Crystal record: Co2Pd4Ni3 (C2/m)

Co2Pd4Ni3 was derived from Co2Pt4Ni3 (C2/m) by replacing Pt by Pd.

The geometry is from PBEsol (VASP, 450 eV cutoff) under symmetry constraints. Values from the machine-learned potential PET-OMat-S and r2SCAN (VASP) follow a separate relaxation.

Computing times, on virtual CPUs of a shared Intel Xeon server
Method | k-points | One run
PBEsol (VASP) | 12×12×5 | not given
r2SCAN (VASP) | 12×12×5 | not given
PET-OMat-S | n/a | under 1 s on 1 CPU
PBEsol+DMFT (w2dynamics) | 14×14×6 | 22 min on 16 CPUs
One run is the wall time to compute the 9-atom cell from scratch, at fixed geometry with those k-points, plus any analysis of its bands, orbitals and charges, which differs between methods. DMFT's k-points and times are for primitive cells, which can have fewer atoms, and one run covers its bands and all the iterations of its loop.

The density of states is a broadened average over interpolated bands, and can be 20% or more from the value at the Fermi level itself. The spins were started parallel, and another order may lie lower.

The crystal is monoclinic (C2/m). Its primitive cell in JSON:
{"lattice_angstrom": [[0.0, -2.6318, 0.0], [-6.7233, 1.3159, 0.0441], [3.0833, 0.0, -6.3511]], "species": ["Co", "Co", "Ni", "Ni", "Ni", "Pd", "Pd", "Pd", "Pd"], "fractional": [[0.6729, 0.3458, 0.992], [0.3271, 0.6542, 0.008], [0.0, 0.0, 0.0], [0.852, 0.704, 0.3194], [0.148, 0.296, 0.6806], [0.8101, 0.6202, 0.6834], [0.1899, 0.3798, 0.3166], [0.5178, 0.0355, 0.3274], [0.4822, 0.9645, 0.6726]]}

Property | PBEsol | PET-OMat-S | r2SCAN
Formation energy (eV/atom) | 0.054 | 0.036 | n/a
Spin moment per atom (μB) | 0.77 | n/a | 0.87
Volume per atom (Å³) | 12.45 | 13.01 | 12.85
Bulk modulus (GPa) | n/a | 174 | n/a
Density of states at E_F (states/eV per atom) | 1.21 | n/a | 0.85

It has no band gap in PBEsol, and the states at the Fermi level are mainly Ni d, Pd d and Co d. Dynamical mean-field theory (PBEsol+DMFT in w2dynamics; U = 7.3 eV and J = 0.88 eV on Co d; U = 8.5 eV and J = 0.93 eV on Ni d; U = 5.1 eV and J = 0.7 eV on Pd d) describes the paramagnet at 600 K. Such results depend on U and J. The paramagnet is a metal whose quasiparticles are damped, so its mass enhancement is rough. It has a mass enhancement of 3.5 and unscreened d moments of up to 1.6 μB.

At 0 K, PET-OMat-S finds no imaginary vibration in a supercell of 72 atoms. In PBEsol it is unstable against its elements.